Relaxed structures: HfZrO4

Biaxial strain was applied to HfZrO4 in the (010) plane. Positive strain is tensile. Indices refer to the conventional cell of the ordered crystal (P21). The atoms and the rest of the lattice relaxed, so that the only stress is the imposed one.

HfZrO4 (P21), +1.2% biaxial strain in the (010) plane, relaxed in PBEsol (VASP):
{"group": "P2_1", "cell": {"a": 5.164, "b": 5.135, "c": 5.332, "beta": 99.58}, "sites": [["Hf", "2a", 0.2757, 0.0431, 0.9583], ["O", "2a", 0.0622, 0.3218, 0.1007], ["O", "2a", 0.0677, 0.173, 0.6036], ["O", "2a", 0.4503, 0.7581, 0.2248], ["O", "2a", 0.4512, 0.7457, 0.7301], ["Zr", "2a", 0.276, 0.4583, 0.4583]]}

HfZrO4 (P21), +2.4% biaxial strain in the (010) plane, relaxed in PBEsol (VASP):
{"group": "P2_1", "cell": {"a": 5.225, "b": 5.081, "c": 5.396, "beta": 99.58}, "sites": [["Hf", "2a", 0.2741, 0.0423, 0.9582], ["O", "2a", 0.0582, 0.3116, 0.1098], ["O", "2a", 0.0633, 0.1834, 0.6128], ["O", "2a", 0.4528, 0.7566, 0.2211], ["O", "2a", 0.4536, 0.7473, 0.7265], ["Zr", "2a", 0.2743, 0.4587, 0.4582]]}

HfZrO4 (P21), +3.6% biaxial strain in the (010) plane, relaxed in PBEsol (VASP):
{"group": "P2_1", "cell": {"a": 5.287, "b": 5.032, "c": 5.459, "beta": 99.58}, "sites": [["Hf", "2a", 0.2726, 0.0415, 0.9577], ["O", "2a", 0.0571, 0.3061, 0.1149], ["O", "2a", 0.0618, 0.1891, 0.618], ["O", "2a", 0.4543, 0.7555, 0.2162], ["O", "2a", 0.4547, 0.7487, 0.7216], ["Zr", "2a", 0.2728, 0.4591, 0.4579]]}

HfZrO4 (P21), +3.6% biaxial strain in the (010) plane, other dimensions held, relaxed in PBEsol (VASP):
{"group": "P2_1", "cell": {"a": 5.287, "b": 5.187, "c": 5.459, "beta": 99.58}, "sites": [["Hf", "2a", 0.2726, 0.0452, 0.9593], ["O", "2a", 0.0596, 0.3145, 0.1092], ["O", "2a", 0.0645, 0.1802, 0.6126], ["O", "2a", 0.457, 0.7579, 0.2142], ["O", "2a", 0.4574, 0.7466, 0.7196], ["Zr", "2a", 0.2731, 0.4556, 0.4597]]}
